Relaxed structures: Y2CdO4

In Y2CdO4 at 4 GPa, every Y atom was replaced by In, La or Bi. Each began in the structure of Y2CdO4, and the atoms and the lattice relaxed at 4 GPa within its symmetry.

In2CdO4 (I4/mmm), at 4 GPa, relaxed in PBEsol (GPAW):
{"group": "I4/mmm", "cell": {"a": 4.019, "c": 10.884}, "sites": [["Cd", "2a", 0, 0, 0], ["In", "4e", 0, 0, 0.3433], ["O", "4c", 0, 0.5, 0], ["O", "4d", 0, 0.5, 0.25]]}

Bi2CdO4 (I4/mmm), at 4 GPa, relaxed in PBEsol (GPAW):
{"group": "I4/mmm", "cell": {"a": 4.154, "c": 11.667}, "sites": [["Bi", "4e", 0, 0, 0.3502], ["Cd", "2a", 0, 0, 0], ["O", "4c", 0, 0.5, 0], ["O", "4d", 0, 0.5, 0.25]]}
